Cr6AuGe4 (R-3m)

The starting structure is that of LiFe6Ge4 (R-3m), with Fe replaced by Cr, and Li replaced by Au.

VASP relaxed the atoms and the lattice in PBE, with PBE PAW potentials (Cr_pv, Ge_d, Au), a 520 eV cutoff, Gaussian smearing of 0.1 eV and 6×6×6 k-points along the computed cell's own vectors. The spins are collinear and spin–orbit coupling is left out, so no moment has an orbital part. An atom's moment is the part within a sphere round it, so the atoms' moments needn't add up to the cell's.

Computing times, on virtual CPUs of a shared Intel Xeon server
Method | k-points | Work | Runs | Total CPU time
PBE (VASP) | 6×6×6 | 1 cell of 11 atoms, relaxed | 7 | 11 h
A total includes any relaxation, mostly from another method's geometry, and further runs for band edges, spin states, other properties or references, whose cells and meshes can differ.

A machine-learned potential finds that the relaxed structure, once disturbed, distorts and gains about 38 meV per atom or more. The PBE formation energy is against the pure elements, each relaxed by the same method, and has no fitted corrections. In a test on known compounds, such values lay typically 0.05 eV per atom from measured enthalpies, and over 0.18 in one case of ten.

The crystal is trigonal, R-3m (No. 166, hexagonal axes), with a = 5.221 Å, c = 19.410 Å. These and the sites are of the conventional cell, and the computed one has 11 atoms.

Element | Site | Position | Spin moment in PBE (μB)
Cr | 18h | 0.0283, 0.5142, 0.1097 | 0.00
Ge | 6c | 0, 0, 0.1270 | 0.00
Ge | 6c | 0, 0, 0.3298 | 0.00
Au | 3a | 0, 0, 0 | 0.00

Property | Method and value
Net spin moment of the 11-atom cell | PBE gives 0.00 μB
Formation energy | PBE gives 0.135 eV/atom
Volume | PBE gives 13.89 Å³ per atom

In PBE the state given has no atom with a moment of 0.1 μB or more, and no gap or one of under 0.1 eV. Its spins started with sizes of 3 μB on Cr. The crystal was first relaxed from a start with parallel spins, and two other patterns of signs were then tried at that geometry. Both ended with much the same moments as the first. An order that wasn't tried may lie lower. The relaxation kept the symmetry of the atoms and their starting spins. Any distortions of under 0.02 Å were then averaged out.

As the formation energy is positive, the crystal is unstable against its elements in this method.